Relaxed structures: NaInGe

In NaInGe, one Na atom in 8 was replaced by Mg, Cd or Hg. All runs used one cell of 24 atoms, in which the atoms and the lattice relaxed.

Mg substituting for Na in NaInGe (F-43m), 1 in 8, relaxed in r2SCAN:
{"group": "F-43m", "cell": {"a": 13.238}, "sites": [["Ge", "16e", 0.1207, 0.1207, 0.1207], ["Ge", "16e", 0.1259, 0.1259, 0.6259], ["In", "4c", 0.25, 0.25, 0.25], ["In", "4d", 0.25, 0.25, 0.75], ["In", "24f", 0, 0, 0.2511], ["Mg", "4a", 0, 0, 0], ["Na", "4b", 0, 0, 0.5], ["Na", "24g", 0.0021, 0.25, 0.25]]}

Mg substituting for Na in NaInGe (F-43m), 1 in 8, relaxed in PBEsol:
{"group": "F-43m", "cell": {"a": 13.196}, "sites": [["Ge", "16e", 0.121, 0.121, 0.121], ["Ge", "16e", 0.1258, 0.1258, 0.6258], ["In", "4c", 0.25, 0.25, 0.25], ["In", "4d", 0.25, 0.25, 0.75], ["In", "24f", 0, 0, 0.2511], ["Mg", "4a", 0, 0, 0], ["Na", "4b", 0, 0, 0.5], ["Na", "24g", 0.0019, 0.25, 0.25]]}

Mg substituting for Na in NaInGe (F-43m), 1 in 8, relaxed in r2SCAN+SOC:
{"group": "F-43m", "cell": {"a": 13.233}, "sites": [["Ge", "16e", 0.1208, 0.1208, 0.1208], ["Ge", "16e", 0.1259, 0.1259, 0.6259], ["In", "4c", 0.25, 0.25, 0.25], ["In", "4d", 0.25, 0.25, 0.75], ["In", "24f", 0, 0, 0.2511], ["Mg", "4a", 0, 0, 0], ["Na", "4b", 0, 0, 0.5], ["Na", "24g", 0.002, 0.25, 0.25]]}

Cd substituting for Na in NaInGe (F-43m), 1 in 8, relaxed in r2SCAN:
{"group": "F-43m", "cell": {"a": 13.264}, "sites": [["Cd", "4a", 0, 0, 0], ["Ge", "16e", 0.122, 0.122, 0.122], ["Ge", "16e", 0.1259, 0.1259, 0.6259], ["In", "4c", 0.25, 0.25, 0.25], ["In", "4d", 0.25, 0.25, 0.75], ["In", "24f", 0, 0, 0.2515], ["Na", "4b", 0, 0, 0.5], ["Na", "24g", 0.0017, 0.25, 0.25]]}

Cd substituting for Na in NaInGe (F-43m), 1 in 8, relaxed in PBEsol:
{"group": "F-43m", "cell": {"a": 13.222}, "sites": [["Cd", "4a", 0, 0, 0], ["Ge", "16e", 0.1216, 0.1216, 0.1216], ["Ge", "16e", 0.126, 0.126, 0.626], ["In", "4c", 0.25, 0.25, 0.25], ["In", "4d", 0.25, 0.25, 0.75], ["In", "24f", 0, 0, 0.2515], ["Na", "4b", 0, 0, 0.5], ["Na", "24g", 0.0018, 0.25, 0.25]]}

Cd substituting for Na in NaInGe (F-43m), 1 in 8, relaxed in r2SCAN+SOC:
{"group": "F-43m", "cell": {"a": 13.256}, "sites": [["Cd", "4a", 0, 0, 0], ["Ge", "16e", 0.1221, 0.1221, 0.1221], ["Ge", "16e", 0.1258, 0.1258, 0.6258], ["In", "4c", 0.25, 0.25, 0.25], ["In", "4d", 0.25, 0.25, 0.75], ["In", "24f", 0, 0, 0.2513], ["Na", "4b", 0, 0, 0.5], ["Na", "24g", 0.0017, 0.25, 0.25]]}

Hg substituting for Na in NaInGe (F-43m), 1 in 8, relaxed in r2SCAN:
{"group": "F-43m", "cell": {"a": 13.263}, "sites": [["Ge", "16e", 0.123, 0.123, 0.123], ["Ge", "16e", 0.1257, 0.1257, 0.6257], ["Hg", "4a", 0, 0, 0], ["In", "4c", 0.25, 0.25, 0.25], ["In", "4d", 0.25, 0.25, 0.75], ["In", "24f", 0, 0, 0.2509], ["Na", "4b", 0, 0, 0.5], ["Na", "24g", 0.0015, 0.25, 0.25]]}

Hg substituting for Na in NaInGe (F-43m), 1 in 8, relaxed in PBEsol:
{"group": "F-43m", "cell": {"a": 13.227}, "sites": [["Ge", "16e", 0.1224, 0.1224, 0.1224], ["Ge", "16e", 0.1258, 0.1258, 0.6258], ["Hg", "4a", 0, 0, 0], ["In", "4c", 0.25, 0.25, 0.25], ["In", "4d", 0.25, 0.25, 0.75], ["In", "24f", 0, 0, 0.251], ["Na", "4b", 0, 0, 0.5], ["Na", "24g", 0.0018, 0.25, 0.25]]}

Hg substituting for Na in NaInGe (F-43m), 1 in 8, relaxed in r2SCAN+SOC:
{"group": "F-43m", "cell": {"a": 13.255}, "sites": [["Ge", "16e", 0.1227, 0.1227, 0.1227], ["Ge", "16e", 0.1257, 0.1257, 0.6257], ["Hg", "4a", 0, 0, 0], ["In", "4c", 0.25, 0.25, 0.25], ["In", "4d", 0.25, 0.25, 0.75], ["In", "24f", 0, 0, 0.2509], ["Na", "4b", 0, 0, 0.5], ["Na", "24g", 0.0017, 0.25, 0.25]]}
